Zr3SOSe3Te (Cm)

This crystal was built from Zr3S2Se3Te (Cm; itself made from ZrSe2 by substitution) by replacing 50% of the S by O in an ordered pattern.

Method
Structure relaxed by r2SCAN+D3(BJ) in the program VASP. Relaxed separately: rev-vdW-DF2 (VASP).

Computing times, on virtual CPUs of a shared Intel Xeon server
Method | k-points | One run
r2SCAN+D3(BJ) (VASP) | 9×9×4 | not given
r2SCAN+D3(BJ) (GPAW) | 9×9×4 | 31 min on 8 CPUs
rev-vdW-DF2 (VASP) | 9×9×4 | not given
MS-B86bl (VASP) | 9×9×4 | not given
HSE06+D3(BJ) (VASP) | 8×8×4 | not given
One run is the wall time to compute the 9-atom cell from scratch, at fixed geometry with those k-points, plus any analysis of its bands, orbitals and charges, which differs between methods. HSE06+D3(BJ) (VASP) takes its exact exchange from every second k-point along each axis.

The formation energy's elemental references include the S8 molecule. The density of states is a broadened average over interpolated bands, and can be 20% or more from the value at the Fermi level itself.

Properties
Property | r2SCAN+D3(BJ) | rev-vdW-DF2
Formation energy (eV/atom) | −1.816 | −1.643
Volume per atom (Å³) | 25.28 | 24.85
Density of states within 0.4 eV of E_F (states/eV per atom) | 0.14 | 0.19

It has no band gap in r2SCAN+D3(BJ), and the states at the Fermi level are mainly Zr d.

Structure
data_Zr3SOSe3Te
_symmetry_space_group_name_H-M 'Cm'
_symmetry_Int_Tables_number 8
_cell_length_a 14.517
_cell_length_b 3.676
_cell_length_c 9.017
_cell_angle_alpha 90
_cell_angle_beta 108.98
_cell_angle_gamma 90
loop_
_atom_site_label
_atom_site_fract_x
_atom_site_fract_y
_atom_site_fract_z
O1 0.5895 0 0.0702
S1 0.3731 0 0.9593
Se1 0.7048 0 0.6335
Se2 0.0259 0 0.3155
Se3 0.9851 0 0.7031
Zr1 0.0094 0 0.0081
Zr2 0.3421 0 0.67
Zr3 0.6575 0 0.314
Te1 0.3126 0 0.3262